Relaxed structures: Hg2Zn3S2Se3

One point defect at a time was put into Hg2Zn3S2Se3: Se vacancy (next to 1 Hg and 3 Zn); Hg vacancy (next to 3 S and 1 Se); Hg vacancy (next to 1 S and 3 Se). The perfect cell has 30 atoms. Its lattice was held, and the atoms relaxed.

Hg2Zn3S2Se3 (Cm), relaxed in PBEsol (VASP):
{"group": "Cm", "cell": {"a": 6.991, "b": 4.036, "c": 16.877, "beta": 97.94}, "sites": [["Hg", "2a", 0.2029, 0, 0.6104], ["Hg", "2a", 0.3006, 0.5, 0.4023], ["S", "2a", 0.1517, 0.5, 0.9542], ["S", "2a", 0.3497, 0.5, 0.5509], ["Se", "2a", 0.0461, 0, 0.1392], ["Se", "2a", 0.2566, 0, 0.7677], ["Se", "2a", 0.4436, 0, 0.3313], ["Zn", "2a", 0.1059, 0.5, 0.8154], ["Zn", "2a", 0.3949, 0, 0.1857], ["Zn", "2a", 0.498, 0.5, 0.9929]]}

A neutral Se vacancy (next to 1 Hg and 3 Zn) in Hg2Zn3S2Se3 (Cm), 30-atom cell, relaxed in PBEsol (VASP):
29
Lattice="-6.054 -3.4953 0 -6.054 3.4953 0 2.018 -1.1651 -16.7158" pbc="T T T"
Se -6.058 -1.161 -14.417
Se -2.023 -1.164 -14.417
Se -4.041 2.333 -14.398
Zn -4.042 -2.327 -13.562
Zn -6.06 1.169 -13.562
Zn -2.021 1.167 -13.566
Se -4.028 -2.221 -11.153
Se -6.145 1.103 -11.153
Se -1.905 1.1 -11.159
Hg -8.22 -0.102 -9.922
Hg 0.175 -0.101 -9.909
Hg -4.022 0.179 -9.922
S -8.313 -0.147 -7.424
S 0.255 -0.147 -7.412
S -4.029 0.282 -7.424
Hg -6.047 -1.168 -7.224
Hg -2.012 -1.17 -7.224
Hg -3.998 2.308 -4.93
Se -6.064 -1.156 -4.149
Se -2.031 -1.161 -4.149
Zn -4.049 -1.919 -3.082
Zn -6.417 0.971 -3.082
Zn -1.716 0.991 -3.111
S -2.039 1.177 -0.852
S -4.042 -2.35 -0.842
S -6.04 1.18 -0.842
Zn -8.058 0.008 -0.12
Zn -4.036 -0.016 -0.12
Zn -0.022 0.013 -0.112

A neutral Hg vacancy (next to 3 S and 1 Se) in Hg2Zn3S2Se3 (Cm), 30-atom cell, relaxed in PBEsol (VASP):
29
Lattice="-6.054 -3.4953 0 -6.054 3.4953 0 2.018 -1.1651 -16.7158" pbc="T T T"
Se -6.049 -1.167 -14.389
Se -2.014 -1.168 -14.389
Se -4.031 2.327 -14.379
Zn -4.032 -2.328 -13.574
Zn -6.054 1.16 -13.574
Zn -2.007 1.159 -13.573
Se -4.036 -2.341 -11.114
Se -6.044 1.171 -11.114
Se -2.027 1.17 -11.114
Hg -8.042 0.021 -9.805
Hg -4.039 -0.037 -9.805
Hg -0.034 0.02 -9.805
S -8.256 -0.106 -7.39
S 0.18 -0.104 -7.39
S -4.036 0.212 -7.39
Hg -6.053 -1.163 -6.672
Hg -2.019 -1.167 -6.672
Se -4.041 2.333 -4.073
Se -6.06 -1.161 -3.943
Se -2.024 -1.162 -3.943
Zn -4.043 -2.402 -3.191
Zn -5.995 1.207 -3.191
Zn -2.088 1.205 -3.191
S -4.035 -2.331 -0.808
S -6.052 1.165 -0.808
S -2.015 1.164 -0.808
Zn -8.07 -0.002 -0.17
Zn -4.033 -0.001 -0.17
Zn 0.004 -0.003 -0.162

A neutral Hg vacancy (next to 1 S and 3 Se) in Hg2Zn3S2Se3 (Cm), 30-atom cell, spin-polarized, relaxed in PBEsol (VASP):
29
Lattice="-6.054 -3.4953 0 -6.054 3.4953 0 2.018 -1.1651 -16.7158" pbc="T T T"
Se -6.069 -1.181 -14.306
Se -1.99 -1.181 -14.304
Se -10.084 -1.144 -14.306
Zn -4.03 -2.313 -13.445
Zn -6.027 1.149 -13.447
Zn -2.03 1.151 -13.445
Se -4.034 -1.947 -11.022
Se -5.713 0.968 -11.021
Se -2.349 0.972 -11.022
Hg -8.067 -0.002 -10.255
Hg 0.004 -0.003 -10.255
S -4.041 0.003 -7.678
S -8.082 0.007 -7.586
S -0.011 0.005 -7.586
Hg -5.997 -1.12 -6.639
Hg -2.091 -1.123 -6.626
Hg -4.046 2.258 -6.639
Se -10.096 -1.161 -3.939
Se -6.061 -1.162 -3.939
Se -2.015 -1.167 -3.933
Zn -4.04 -2.325 -3.108
Zn -6.05 1.163 -3.093
Zn -2.024 1.166 -3.108
S -4.036 -2.33 -0.756
S -2.018 1.165 -0.756
S -6.053 1.164 -0.735
Zn -6.053 -3.488 -0.061
Zn -8.078 -0.005 -0.061
Zn -4.027 -0.005 -0.058
